Relaxed structures: Hf3Fe2Ni

In Hf3Fe2Ni, every Hf atom was replaced by Mn, Zr or Nb. Each began in the structure of Hf3Fe2Ni, and the atoms and the lattice relaxed within its symmetry.

Hf3Fe2Ni (I4/mmm), relaxed in PBEsol:
{"group": "I4/mmm", "cell": {"a": 4.384, "c": 18.819}, "sites": [["Fe", "4e", 0, 0, 0.2508], ["Fe", "4e", 0, 0, 0.4169], ["Hf", "4c", 0, 0.5, 0], ["Hf", "8g", 0, 0.5, 0.1673], ["Ni", "4e", 0, 0, 0.0862]]}

Hf3Fe2Ni (I4/mmm), relaxed in r2SCAN:
{"group": "I4/mmm", "cell": {"a": 4.417, "c": 18.961}, "sites": [["Fe", "4e", 0, 0, 0.251], ["Fe", "4e", 0, 0, 0.4171], ["Hf", "4c", 0, 0.5, 0], ["Hf", "8g", 0, 0.5, 0.1672], ["Ni", "4e", 0, 0, 0.0876]]}

Hf3Fe2Ni (I4/mmm), relaxed in HSE06:
{"group": "I4/mmm", "cell": {"a": 4.428, "c": 19.067}, "sites": [["Fe", "4e", 0, 0, 0.2513], ["Fe", "4e", 0, 0, 0.4174], ["Hf", "4c", 0, 0.5, 0], ["Hf", "8g", 0, 0.5, 0.1674], ["Ni", "4e", 0, 0, 0.0913]]}

Mn3Fe2Ni (I4/mmm), spin-polarized, relaxed in r2SCAN:
{"group": "I4/mmm", "cell": {"a": 4.08, "c": 17.143}, "sites": [["Fe", "4e", 0, 0, 0.2497], ["Fe", "4e", 0, 0, 0.4167], ["Mn", "4c", 0, 0.5, 0], ["Mn", "8g", 0, 0.5, 0.1666], ["Ni", "4e", 0, 0, 0.0834]]}

Zr3Fe2Ni (I4/mmm), spin-polarized, relaxed in r2SCAN (doubtful):
{"group": "I4/mmm", "cell": {"a": 4.523, "c": 19.25}, "sites": [["Fe", "4e", 0, 0, 0.2491], ["Fe", "4e", 0, 0, 0.4178], ["Ni", "4e", 0, 0, 0.0829], ["Zr", "4c", 0, 0.5, 0], ["Zr", "8g", 0, 0.5, 0.1678]]}

Zr3Fe2Ni (I4/mmm), spin-polarized, relaxed in HSE06 (doubtful):
{"group": "I4/mmm", "cell": {"a": 4.567, "c": 19.85}, "sites": [["Fe", "4e", 0, 0, 0.2495], ["Fe", "4e", 0, 0, 0.4179], ["Ni", "4e", 0, 0, 0.0799], ["Zr", "4c", 0, 0.5, 0], ["Zr", "8g", 0, 0.5, 0.1637]]}

Nb3Fe2Ni (I4/mmm), spin-polarized, unstable to distortion according to a learned potential, relaxed in r2SCAN (doubtful):
{"group": "I4/mmm", "cell": {"a": 4.358, "c": 18.491}, "sites": [["Fe", "4e", 0, 0, 0.2502], ["Fe", "4e", 0, 0, 0.4174], ["Nb", "4c", 0, 0.5, 0], ["Nb", "8g", 0, 0.5, 0.1669], ["Ni", "4e", 0, 0, 0.0831]]}

Nb3Fe2Ni (I4/mmm), spin-polarized, unstable to distortion according to a learned potential, relaxed in HSE06 (doubtful):
{"group": "I4/mmm", "cell": {"a": 4.36, "c": 18.999}, "sites": [["Fe", "4e", 0, 0, 0.2502], ["Fe", "4e", 0, 0, 0.4167], ["Nb", "4c", 0, 0.5, 0], ["Nb", "8g", 0, 0.5, 0.1667], ["Ni", "4e", 0, 0, 0.0828]]}

Nb3Fe2Ni (I4/mmm), held on the lattice of Hf3Fe2Ni, spin-polarized, relaxed in PBEsol:
{"group": "I4/mmm", "cell": {"a": 4.384, "c": 18.819}, "sites": [["Fe", "4e", 0, 0, 0.25], ["Fe", "4e", 0, 0, 0.415], ["Nb", "4c", 0, 0.5, 0], ["Nb", "8g", 0, 0.5, 0.1675], ["Ni", "4e", 0, 0, 0.0909]]}

Nb3Fe2Ni (I4/mmm), held on the lattice of Hf3Fe2Ni, spin-polarized, relaxed in r2SCAN (doubtful):
{"group": "I4/mmm", "cell": {"a": 4.417, "c": 18.962}, "sites": [["Fe", "4e", 0, 0, 0.2505], ["Fe", "4e", 0, 0, 0.4175], ["Nb", "4c", 0, 0.5, 0], ["Nb", "8g", 0, 0.5, 0.1668], ["Ni", "4e", 0, 0, 0.0824]]}
